Relaxed structures: LiPbAs

In LiPbAs, every Li atom was replaced by Na, K, Cu or Ag. Each began in the structure of LiPbAs, and the atoms and the lattice relaxed within its symmetry.

NaPbAs (P42/mmc), unstable to distortion according to a learned potential, relaxed in PBEsol:
{"group": "P4_2/mmc", "cell": {"a": 5.246, "c": 6.564}, "sites": [["As", "2c", 0, 0.5, 0], ["Na", "2b", 0.5, 0.5, 0], ["Pb", "2e", 0, 0, 0.25]]}
